Relaxed structures: VMn3O8

Sheets with different numbers of (0001) layers were taken from layered VMn3O8, stacked as in the bulk. Each sheet stands free in vacuum, and its atoms and in-plane lattice relaxed.

VMn3O8 (R-3m), spin-polarized, relaxed in PBE+D3(BJ) (VASP):
{"group": "R-3m", "cell": {"a": 5.777, "c": 13.63}, "sites": [["Mn", "9e", 0, 0.5, 0], ["O", "6c", 0, 0, 0.263], ["O", "18h", 0.0014, 0.5007, 0.2633], ["V", "3a", 0, 0, 0]]}

A sheet of VMn3O8 (R-3m), 1 layer, spin-polarized, relaxed in PBE+D3(BJ) (VASP):
12
Lattice="5.773 0 0 -2.8865 4.9996 0 0 0 14.9172" pbc="T T F"
O 0 1.673 6.498
O 2.886 1.667 6.497
O -1.438 4.163 6.498
O 1.438 4.163 6.498
V 0 0 7.459
Mn 2.886 0 7.459
Mn -1.443 2.5 7.459
Mn 1.443 2.5 7.459
O 1.449 0.837 8.419
O 4.324 0.837 8.419
O 0 3.333 8.42
O 2.886 3.327 8.419

A sheet of VMn3O8 (R-3m), 2 layers, spin-polarized, relaxed in PBE+D3(BJ) (VASP):
24
Lattice="5.7742 0 0 -2.8871 5.0006 0 0 0 19.4611" pbc="T T F"
O 0 1.672 6.473
O 2.887 1.667 6.468
O -1.439 4.164 6.473
O 1.439 4.164 6.473
Mn -1.443 2.501 7.427
Mn 1.443 2.501 7.427
Mn 0 5 7.427
V 0 0 7.454
O 1.451 0.838 8.39
O 4.324 0.838 8.39
O 0 3.334 8.389
O 2.887 3.326 8.39
O 0 0 11.072
O 2.887 0.008 11.072
O 1.451 2.496 11.072
O 4.324 2.496 11.072
Mn 1.443 0.833 12.034
Mn 4.332 0.833 12.034
V 0 3.334 12.008
Mn 2.887 3.335 12.034
O 0 1.661 12.988
O 2.887 1.667 12.993
O -1.448 4.17 12.988
O 1.448 4.17 12.988
